Relaxed structures: Sn3S2Se4

Biaxial strain was applied to Sn3S2Se4 in the (0001) plane. Positive strain is tensile. Indices refer to the conventional cell of the ordered crystal (P-3m1). The atoms and the rest of the lattice relaxed, so that the only stress is the imposed one.

Sn3S2Se4 (P-3m1), relaxed in HSE06+D3 (VASP):
{"group": "P-3m1", "cell": {"a": 3.758, "c": 18.755}, "sites": [["S", "2d", "1/3", "2/3", 0.9172], ["Se", "2d", "1/3", "2/3", 0.2423], ["Se", "2d", "1/3", "2/3", 0.5843], ["Sn", "1b", 0, 0, 0.5], ["Sn", "2c", 0, 0, 0.1584]]}

Sn3S2Se4 (P-3m1), relaxed in rVV10 (our DFT code):
{"group": "P-3m1", "cell": {"a": 3.869, "c": 17.947}, "sites": [["S", "2d", "1/3", "2/3", 0.9252], ["Se", "2d", "1/3", "2/3", 0.2464], ["Se", "2d", "1/3", "2/3", 0.5908], ["Sn", "1b", 0, 0, 0.5], ["Sn", "2c", 0, 0, 0.156]]}

Sn3S2Se4 (P-3m1), relaxed in r2SCAN+rVV10 (our DFT code):
{"group": "P-3m1", "cell": {"a": 3.772, "c": 18.42}, "sites": [["S", "2d", "1/3", "2/3", 0.9204], ["Se", "2d", "1/3", "2/3", 0.2436], ["Se", "2d", "1/3", "2/3", 0.5865], ["Sn", "1b", 0, 0, 0.5], ["Sn", "2c", 0, 0, 0.1574]]}

Sn3S2Se4 (P-3m1), relaxed in LDA (CP2K):
{"group": "P-3m1", "cell": {"a": 3.753, "c": 17.391}, "sites": [["S", "2d", "1/3", "2/3", 0.9291], ["Se", "2d", "1/3", "2/3", 0.2438], ["Se", "2d", "1/3", "2/3", 0.5911], ["Sn", "1b", 0, 0, 0.5], ["Sn", "2c", 0, 0, 0.1532]]}

Sn3S2Se4 (P-3m1), +1.5% biaxial strain in the (0001) plane, relaxed in HSE06+D3 (VASP):
{"group": "P-3m1", "cell": {"a": 3.815, "c": 18.578}, "sites": [["S", "2d", "1/3", "2/3", 0.9177], ["Se", "2d", "1/3", "2/3", 0.2411], ["Se", "2d", "1/3", "2/3", 0.584], ["Sn", "1b", 0, 0, 0.5], ["Sn", "2c", 0, 0, 0.1575]]}

Sn3S2Se4 (P-3m1), +1.5% biaxial strain in the (0001) plane, relaxed in rVV10 (our DFT code) (doubtful: it relaxed to a cell whose proportions differ from the given one's by over 8%):
{"group": "P-3m1", "cell": {"a": 3.928, "c": 17.612}, "sites": [["S", "2d", "1/3", "2/3", 0.9261], ["Se", "2d", "1/3", "2/3", 0.2465], ["Se", "2d", "1/3", "2/3", 0.5916], ["Sn", "1b", 0, 0, 0.5], ["Sn", "2c", 0, 0, 0.1555]]}

Sn3S2Se4 (P-3m1), +1.5% biaxial strain in the (0001) plane, relaxed in r2SCAN+D3(BJ) (our DFT code):
{"group": "P-3m1", "cell": {"a": 3.827, "c": 18.156}, "sites": [["S", "2d", "1/3", "2/3", 0.9208], ["Se", "2d", "1/3", "2/3", 0.2431], ["Se", "2d", "1/3", "2/3", 0.5866], ["Sn", "1b", 0, 0, 0.5], ["Sn", "2c", 0, 0, 0.1569]]}

Sn3S2Se4 (P-3m1), +1.5% biaxial strain in the (0001) plane, relaxed in r2SCAN+rVV10 (our DFT code):
{"group": "P-3m1", "cell": {"a": 3.828, "c": 18.162}, "sites": [["S", "2d", "1/3", "2/3", 0.9209], ["Se", "2d", "1/3", "2/3", 0.2433], ["Se", "2d", "1/3", "2/3", 0.5867], ["Sn", "1b", 0, 0, 0.5], ["Sn", "2c", 0, 0, 0.1569]]}

Sn3S2Se4 (P-3m1), +1.5% biaxial strain in the (0001) plane, relaxed in LDA (CP2K) (doubtful: it relaxed to a cell whose proportions differ from the given one's by over 8%):
{"group": "P-3m1", "cell": {"a": 3.808, "c": 17.025}, "sites": [["S", "2d", "1/3", "2/3", 0.931], ["Se", "2d", "1/3", "2/3", 0.2435], ["Se", "2d", "1/3", "2/3", 0.5921], ["Sn", "1b", 0, 0, 0.5], ["Sn", "2c", 0, 0, 0.1521]]}

Sn3S2Se4 (P-3m1), +3% biaxial strain in the (0001) plane, relaxed in HSE06+D3 (VASP):
{"group": "P-3m1", "cell": {"a": 3.871, "c": 18.255}, "sites": [["S", "2d", "1/3", "2/3", 0.9178], ["Se", "2d", "1/3", "2/3", 0.2415], ["Se", "2d", "1/3", "2/3", 0.5845], ["Sn", "1b", 0, 0, 0.5], ["Sn", "2c", 0, 0, 0.1576]]}

Sn3S2Se4 (P-3m1), +3% biaxial strain in the (0001) plane, relaxed in rVV10 (our DFT code) (doubtful: it relaxed to a cell whose proportions differ from the given one's by over 8%):
{"group": "P-3m1", "cell": {"a": 3.986, "c": 17.218}, "sites": [["S", "2d", "1/3", "2/3", 0.9275], ["Se", "2d", "1/3", "2/3", 0.2469], ["Se", "2d", "1/3", "2/3", 0.5927], ["Sn", "1b", 0, 0, 0.5], ["Sn", "2c", 0, 0, 0.1549]]}

Sn3S2Se4 (P-3m1), +3% biaxial strain in the (0001) plane, relaxed in r2SCAN+D3(BJ) (our DFT code):
{"group": "P-3m1", "cell": {"a": 3.883, "c": 17.88}, "sites": [["S", "2d", "1/3", "2/3", 0.9214], ["Se", "2d", "1/3", "2/3", 0.2428], ["Se", "2d", "1/3", "2/3", 0.5869], ["Sn", "1b", 0, 0, 0.5], ["Sn", "2c", 0, 0, 0.1564]]}

Sn3S2Se4 (P-3m1), +3% biaxial strain in the (0001) plane, relaxed in r2SCAN+rVV10 (our DFT code):
{"group": "P-3m1", "cell": {"a": 3.885, "c": 17.871}, "sites": [["S", "2d", "1/3", "2/3", 0.9215], ["Se", "2d", "1/3", "2/3", 0.2432], ["Se", "2d", "1/3", "2/3", 0.5871], ["Sn", "1b", 0, 0, 0.5], ["Sn", "2c", 0, 0, 0.1565]]}

Sn3S2Se4 (P-3m1), +3% biaxial strain in the (0001) plane, relaxed in LDA (CP2K) (doubtful: it relaxed to a cell whose proportions differ from the given one's by over 8%):
{"group": "P-3m1", "cell": {"a": 3.865, "c": 16.597}, "sites": [["S", "2d", "1/3", "2/3", 0.9332], ["Se", "2d", "1/3", "2/3", 0.2436], ["Se", "2d", "1/3", "2/3", 0.5935], ["Sn", "1b", 0, 0, 0.5], ["Sn", "2c", 0, 0, 0.151]]}

Sn3S2Se4 (P-3m1), +4.5% biaxial strain in the (0001) plane, relaxed in HSE06+D3 (VASP):
{"group": "P-3m1", "cell": {"a": 3.928, "c": 17.963}, "sites": [["S", "2d", "1/3", "2/3", 0.9176], ["Se", "2d", "1/3", "2/3", 0.2419], ["Se", "2d", "1/3", "2/3", 0.5847], ["Sn", "1b", 0, 0, 0.5], ["Sn", "2c", 0, 0, 0.1578]]}

Sn3S2Se4 (P-3m1), +4.5% biaxial strain in the (0001) plane, relaxed in rVV10 (our DFT code) (doubtful: it relaxed to a cell whose proportions differ from the given one's by over 8%):
{"group": "P-3m1", "cell": {"a": 4.044, "c": 16.814}, "sites": [["S", "2d", "1/3", "2/3", 0.9289], ["Se", "2d", "1/3", "2/3", 0.2474], ["Se", "2d", "1/3", "2/3", 0.5938], ["Sn", "1b", 0, 0, 0.5], ["Sn", "2c", 0, 0, 0.1543]]}

Sn3S2Se4 (P-3m1), +4.5% biaxial strain in the (0001) plane, relaxed in r2SCAN+D3(BJ) (our DFT code):
{"group": "P-3m1", "cell": {"a": 3.94, "c": 17.565}, "sites": [["S", "2d", "1/3", "2/3", 0.9222], ["Se", "2d", "1/3", "2/3", 0.2427], ["Se", "2d", "1/3", "2/3", 0.5874], ["Sn", "1b", 0, 0, 0.5], ["Sn", "2c", 0, 0, 0.1559]]}

Sn3S2Se4 (P-3m1), +4.5% biaxial strain in the (0001) plane, relaxed in r2SCAN+rVV10 (our DFT code):
{"group": "P-3m1", "cell": {"a": 3.941, "c": 17.544}, "sites": [["S", "2d", "1/3", "2/3", 0.9224], ["Se", "2d", "1/3", "2/3", 0.2429], ["Se", "2d", "1/3", "2/3", 0.5877], ["Sn", "1b", 0, 0, 0.5], ["Sn", "2c", 0, 0, 0.1559]]}

Sn3S2Se4 (P-3m1), +4.5% biaxial strain in the (0001) plane, relaxed in LDA (CP2K) (doubtful: it relaxed to a cell whose proportions differ from the given one's by over 8%):
{"group": "P-3m1", "cell": {"a": 3.921, "c": 16.114}, "sites": [["S", "2d", "1/3", "2/3", 0.9349], ["Se", "2d", "1/3", "2/3", 0.2447], ["Se", "2d", "1/3", "2/3", 0.5952], ["Sn", "1b", 0, 0, 0.5], ["Sn", "2c", 0, 0, 0.1506]]}

Sn3S2Se4 (P-3m1), +4.5% biaxial strain in the (0001) plane, other dimensions held, relaxed in HSE06+D3 (VASP):
{"group": "P-3m1", "cell": {"a": 3.928, "c": 18.774}, "sites": [["S", "2d", "1/3", "2/3", 0.9139], ["Se", "2d", "1/3", "2/3", 0.2392], ["Se", "2d", "1/3", "2/3", 0.5813], ["Sn", "1b", 0, 0, 0.5], ["Sn", "2c", 0, 0, 0.1585]]}

Sn3S2Se4 (P-3m1), +4.5% biaxial strain in the (0001) plane, other dimensions held, relaxed in rVV10 (our DFT code):
{"group": "P-3m1", "cell": {"a": 4.044, "c": 17.947}, "sites": [["S", "2d", "1/3", "2/3", 0.9238], ["Se", "2d", "1/3", "2/3", 0.2428], ["Se", "2d", "1/3", "2/3", 0.5885], ["Sn", "1b", 0, 0, 0.5], ["Sn", "2c", 0, 0, 0.155]]}

Sn3S2Se4 (P-3m1), +4.5% biaxial strain in the (0001) plane, other dimensions held, relaxed in r2SCAN+D3(BJ) (our DFT code):
{"group": "P-3m1", "cell": {"a": 3.94, "c": 18.403}, "sites": [["S", "2d", "1/3", "2/3", 0.9183], ["Se", "2d", "1/3", "2/3", 0.2398], ["Se", "2d", "1/3", "2/3", 0.5838], ["Sn", "1b", 0, 0, 0.5], ["Sn", "2c", 0, 0, 0.1566]]}

Sn3S2Se4 (P-3m1), +4.5% biaxial strain in the (0001) plane, other dimensions held, relaxed in r2SCAN+rVV10 (our DFT code):
{"group": "P-3m1", "cell": {"a": 3.941, "c": 18.419}, "sites": [["S", "2d", "1/3", "2/3", 0.9182], ["Se", "2d", "1/3", "2/3", 0.24], ["Se", "2d", "1/3", "2/3", 0.5838], ["Sn", "1b", 0, 0, 0.5], ["Sn", "2c", 0, 0, 0.1567]]}

Sn3S2Se4 (P-3m1), +4.5% biaxial strain in the (0001) plane, other dimensions held, relaxed in LDA (CP2K):
{"group": "P-3m1", "cell": {"a": 3.921, "c": 17.393}, "sites": [["S", "2d", "1/3", "2/3", 0.9354], ["Se", "2d", "1/3", "2/3", 0.2322], ["Se", "2d", "1/3", "2/3", 0.5886], ["Sn", "1b", 0, 0, 0.5], ["Sn", "2c", 0, 0, 0.1446]]}
